Relaxed structures: MgPbSSe

In MgPbSSe, a fraction x of the S atoms was replaced by Te. Every composition used one cell of 16 atoms with 4 of these sites, and the atoms and the lattice relaxed.

MgPbSSe (C2/m), relaxed in HSE06 (VASP):
{"group": "C2/m", "cell": {"a": 13.656, "b": 4.004, "c": 6.906, "beta": 99.37}, "sites": [["Mg", "2a", 0, 0, 0], ["Mg", "2d", 0, 0.5, 0.5], ["Pb", "4i", 0.2423, 0.5, 0.2577], ["S", "4i", 0.1, 0, 0.3628], ["Se", "4i", 0.1132, 0.5, 0.8716]]}

MgPbSSe (C2/m), relaxed in PBEsol (VASP):
{"group": "C2/m", "cell": {"a": 13.555, "b": 3.983, "c": 6.866, "beta": 99.47}, "sites": [["Mg", "2a", 0, 0, 0], ["Mg", "2d", 0, 0.5, 0.5], ["Pb", "4i", 0.2439, 0.5, 0.2604], ["S", "4i", 0.1008, 0, 0.3643], ["Se", "4i", 0.1131, 0.5, 0.8712]]}

Mg4Pb4TeS3Se4 (P1), relaxed in PBEsol (VASP):
16
Lattice="6.8536 -2.0213 0.0247 -1.2189 4.0475 6.8962 -1.2203 -4.0424 6.8929" pbc="T T T"
Te 0.992 0.007 2.554
S 4.637 -2.014 4.405
Pb 2.633 -0.043 5.202
Se 0.447 -2.014 6.002
Se 0.487 2.026 6.011
Mg -1.203 0.009 6.897
Se 3.92 -4.033 7.795
Se 4.065 0.003 7.821
Pb 1.885 -1.949 8.631
Pb 1.944 1.972 8.687
S -0.269 -0.012 9.439
Mg 4.948 -3.883 10.432
Mg 4.96 -0.166 10.418
S 3.381 -2.014 11.268
Pb 1.302 0.037 12.022
Mg 4.382 -2.024 13.635

Mg4Pb4TeS3Se4 (P1), relaxed in r2SCAN (VASP):
16
Lattice="6.9461 -2.0694 0.0218 -1.2424 4.1303 6.9459 -1.2147 -4.0538 6.9059" pbc="T T T"
Pb 3.226 -2.083 1.797
Te 0.99 0 2.587
S 4.666 -1.913 4.468
Pb 2.582 -4.042 5.149
Pb 2.679 -0.019 5.238
Se 0.443 -2.012 5.997
Se 0.474 2.125 6.068
Mg -1.217 0.072 6.915
Se 3.973 -4.059 7.798
Se 4.109 0.029 7.887
Pb 1.91 -1.96 8.646
S -0.282 -0.03 9.442
Mg -1.813 1.803 10.388
Mg 5.023 -3.915 10.501
S 3.465 -1.984 11.316
Mg 4.468 -2.008 13.697

Mg2Pb2TeSSe2 (P-1), relaxed in PBEsol (VASP):
{"group": "P-1", "cell": {"a": 7.261, "b": 8.176, "c": 8.183, "alpha": 119.73, "beta": 90.36, "gamma": 106.08}, "sites": [["Mg", "1a", 0, 0, 0], ["Mg", "1b", 0, 0, 0.5], ["Mg", "1c", 0, 0.5, 0], ["Mg", "1g", 0, 0.5, 0.5], ["Pb", "2i", 0.476, 0.4968, 0.7418], ["Pb", "2i", 0.4881, 0.0066, 0.2352], ["S", "2i", 0.2073, 0.2326, 0.3707], ["Se", "2i", 0.1967, 0.7339, 0.8674], ["Se", "2i", 0.2285, 0.242, 0.8712], ["Te", "2i", 0.234, 0.7443, 0.3727]]}

Mg2Pb2TeSSe2 (P-1), relaxed in r2SCAN (VASP):
{"group": "P-1", "cell": {"a": 7.385, "b": 8.2, "c": 8.22, "alpha": 119.65, "beta": 90.67, "gamma": 105.54}, "sites": [["Mg", "1a", 0, 0, 0], ["Mg", "1b", 0, 0, 0.5], ["Mg", "1c", 0, 0.5, 0], ["Mg", "1g", 0, 0.5, 0.5], ["Pb", "2i", 0.463, 0.4871, 0.7389], ["Pb", "2i", 0.4842, 0.0065, 0.2361], ["S", "2i", 0.2, 0.2273, 0.3744], ["Se", "2i", 0.1908, 0.7333, 0.868], ["Se", "2i", 0.2287, 0.2427, 0.87], ["Te", "2i", 0.2372, 0.7433, 0.3724]]}

Mg4Pb4Te3SSe4 (P1), relaxed in PBEsol (VASP):
16
Lattice="7.0357 -2.0785 0.0251 -1.2519 4.1612 7.0878 -1.2527 -4.1559 7.0845" pbc="T T T"
Te 1.072 -0.001 2.616
Te 4.642 -2.081 4.465
Pb 2.475 0.025 5.392
Pb 2.548 -4.2 5.453
Se 0.35 2.087 6.138
Se 0.507 -2.094 6.185
Mg 5.778 -2.043 7.124
Se 4.212 -4.147 8.028
Se 4.144 -0.008 8.045
Pb 2.019 2.138 8.738
Pb 2.105 -2.122 8.856
Te -0.05 0 9.72
Mg 5.029 -3.969 10.736
Mg 5.042 -0.168 10.721
S 3.487 -2.055 11.58
Mg 4.456 -2.1 14.005

MgPbTeSe (P-1), relaxed in HSE06 (VASP):
{"group": "P-1", "cell": {"a": 4.245, "b": 7.326, "c": 7.464, "alpha": 99.17, "beta": 106.51, "gamma": 90.0}, "sites": [["Mg", "1a", 0, 0, 0], ["Mg", "1e", 0.5, 0.5, 0], ["Pb", "2i", 0.241, 0.7661, 0.4822], ["Se", "2i", 0.3968, 0.133, 0.7941], ["Te", "2i", 0.1155, 0.37, 0.2314]]}

MgPbTeSe (P-1), relaxed in PBEsol (VASP):
{"group": "P-1", "cell": {"a": 4.221, "b": 7.271, "c": 7.411, "alpha": 80.84, "beta": 73.47, "gamma": 90.0}, "sites": [["Mg", "1a", 0, 0, 0], ["Mg", "1e", 0.5, 0.5, 0], ["Pb", "2i", 0.2419, 0.7688, 0.516], ["Se", "2i", 0.3971, 0.1329, 0.2054], ["Te", "2i", 0.1167, 0.3703, 0.7667]]}

MgPbTeSe (P-1), relaxed in r2SCAN (VASP):
{"group": "P-1", "cell": {"a": 4.251, "b": 7.314, "c": 7.512, "alpha": 99.0, "beta": 106.43, "gamma": 90.01}, "sites": [["Mg", "1a", 0, 0, 0], ["Mg", "1e", 0.5, 0.5, 0], ["Pb", "2i", 0.2407, 0.7667, 0.4814], ["Se", "2i", 0.3985, 0.1349, 0.7973], ["Te", "2i", 0.1168, 0.3704, 0.2335]]}
